Computed properties of HfNb2Mo3N6 (P-6m2)

HfNb2Mo3N6 was modelled from HfNb2Mo3N6 (P3m1; itself made from NbN by substitution) by rearranging the Mo and Hf atoms into a pattern of space group P-6m2.

VASP relaxed the cell in PBEsol, with PBE PAW potentials (N, Nb_sv, Mo_sv, Hf_pv), a 520 eV cutoff, Gaussian smearing of 0.1 eV. A copy was also relaxed with the machine-learned potential PET-OMAD-S.

Computing times, on virtual CPUs of a shared server
Method | k-points | One run
PBEsol (VASP) | 12×12×1 | 3.8 min on 4 CPUs
PET-OMAD-S | n/a | under 1 s on 1 CPU
One run is the wall time to compute the 24-atom cell from scratch, at fixed geometry with those k-points, plus any analysis of its bands, orbitals and charges, which differs between methods.

The density of states is a broadened average over interpolated bands, and can be 20% or more from the value at the Fermi level itself.

The crystal is hexagonal (P-6m2). Its primitive cell in extended XYZ format, in Å:
24
Lattice="2.9509 0 0 -1.4755 2.5556 0 0 0 32.6924" pbc="T T T"
N 0 0 2.669
N 0 0 19.023
N 0 0 0.018
N 0 0 16.356
N 0 0 8.322
N 0 0 24.432
N 0 0 5.403
N 0 0 21.781
N 0 0 13.597
N 0 0 29.976
N 0 0 10.946
N 0 0 27.057
Nb 1.475 0.852 4.073
Nb 1.475 0.852 20.4
Nb 1.475 0.852 14.979
Nb 1.475 0.852 31.306
Mo 0 1.704 1.343
Mo 0 1.704 17.689
Mo 1.475 0.852 9.561
Mo 1.475 0.852 25.817
Mo 0 1.704 12.279
Mo 0 1.704 23.099
Hf 0 1.704 28.542
Hf 0 1.704 6.837

At 0 K, PET-OMAD-S finds no imaginary vibration at the zone centre. In PBEsol another ordering, of space group P-6m2, lies 6 meV/atom lower.

Property | Method and value
Formation energy (eV/atom) | PBEsol gives −0.925, PET-OMAD-S gives −0.928
Volume per atom (Å³) | PBEsol gives 10.27, PET-OMAD-S gives 10.25
Bulk modulus (GPa) | PET-OMAD-S gives 306
Density of states within 0.4 eV of E_F (states/eV per atom) | PBEsol gives 0.47

It has no band gap in PBEsol. LAK in the program VASP has no result, as it failed a test of convergence.